Relaxed structures: PbSnO2

In PbSnO2, every Pb atom was replaced by Sr or Cd. Each began in the structure of PbSnO2, and the atoms and the lattice relaxed within its symmetry.

CdSnO2 (P21/m), held on the lattice of PbSnO2, relaxed in rev-vdW-DF2 (VASP):
{"group": "P2_1/m", "cell": {"a": 4.976, "b": 3.969, "c": 7.797, "beta": 91.16}, "sites": [["Cd", "2e", 0.167, 0.25, 0.6361], ["O", "2e", 0.0322, 0.75, 0.1054], ["O", "2e", 0.0361, 0.25, 0.3588], ["Sn", "2e", 0.2352, 0.25, 0.1191]]}
